Tetragonal Ag2FeCuAs2O8 from first principles

Ag2FeCuAs2O8 was built from AgCuAsO4 (I-4) by replacing 50% of the Cu by Fe in an ordered pattern.

The geometry is from r2SCAN (our DFT code, 500 eV cutoff) under symmetry constraints. Values from PBEsol (our DFT code) and the machine-learned potential PET-OMat-S follow a separate relaxation.

Computing times, on virtual CPUs of a shared AMD EPYC server
Method | k-points | One run
r2SCAN (our DFT code) | 5×5×5 | 2.7 min on 1 CPU
r2SCAN (VASP) | 5×5×5 | not given
PBEsol (our DFT code) | 5×5×5 | 92 s on 1 CPU
r2SCAN (our DFT code, second run) | 5×5×5 | 1.9 min on 1 CPU
N12-SX (VASP) | 3×3×3 | not given
HSE06 (our DFT code) | 5×5×5 | 3.5 min on 8 CPUs
HSE06 (VASP) | 3×3×3 | not given
PET-OMat-S | n/a | under 1 s on 1 CPU
PBEsol+DMFT (w2dynamics) | 6×6×6 | not given
One run is the wall time to compute the 14-atom cell from scratch, at fixed geometry with those k-points, plus any analysis of its bands, orbitals and charges, which differs between methods. DMFT's k-points and times are for primitive cells, which can have fewer atoms, and one run covers its bands and all the iterations of its loop.

r2SCAN often misses the gap of magnetic compounds like this one. Bulk Ag2FeCuAs2O8 was computed with parallel spins. At its relaxed geometry under PBEsol, the lower of two antiparallel starts ends within 15 meV per magnetic atom, so the true order is left open.

The crystal is tetragonal (P-4). Its primitive cell in POSCAR format:
Ag2FeCuAs2O8
1.0
0 5.6874 0
5.6874 0 0
0 0 -6.063
O Fe Cu As Ag
8 1 1 2 2
Direct
0.2989 0.8591 0.4017
0.7976 0.3532 0.9101
0.3532 0.2024 0.0899
0.8591 0.7011 0.5983
0.2024 0.6468 0.9101
0.7011 0.1409 0.4017
0.1409 0.2989 0.5983
0.6468 0.7976 0.0899
0 0 0.5
0.5 0.5 0
0 0.5 0.7589
0.5 0 0.2411
0 0 0
0.5 0.5 0.5

Property | Method and value
Formation energy (eV/atom) | r2SCAN gives −1.024, PBEsol gives −0.848
Spin moment per atom (μB) | r2SCAN gives 0.36, PBEsol gives 0.36
Volume per atom (Å³) | r2SCAN gives 14.01, PBEsol gives 13.73, PET-OMat-S gives 15.19
Bulk modulus (GPa) | PET-OMat-S gives 50

It has no band gap in r2SCAN, and the states at the Fermi level are mainly Cu d and Fe d. GAM in the program VASP has no result, as it relaxes the crystal to another structure. Dynamical mean-field theory (PBEsol+DMFT in w2dynamics; U = 9.4 eV and J = 0.98 eV on Cu d; U = 7.2 eV and J = 0.82 eV on Fe d; a static U of 2 eV on As p and 8 eV on O p) describes the paramagnet at 600 K. Such results depend on U and J, and a gap is typically 0.6 eV off. The paramagnet is an insulator, whose states are 65% Fe and Cu d just below the gap and 2% just above. It has a gap of about 1.6 eV and unscreened d moments of up to 3.8 μB.

At 0 K, PET-OMat-S finds no imaginary vibration at the zone centre. Its r2SCAN energy of mixing from AgCuAsO4 and AgFeAsO4 in the I-4 structure is −5 meV/atom.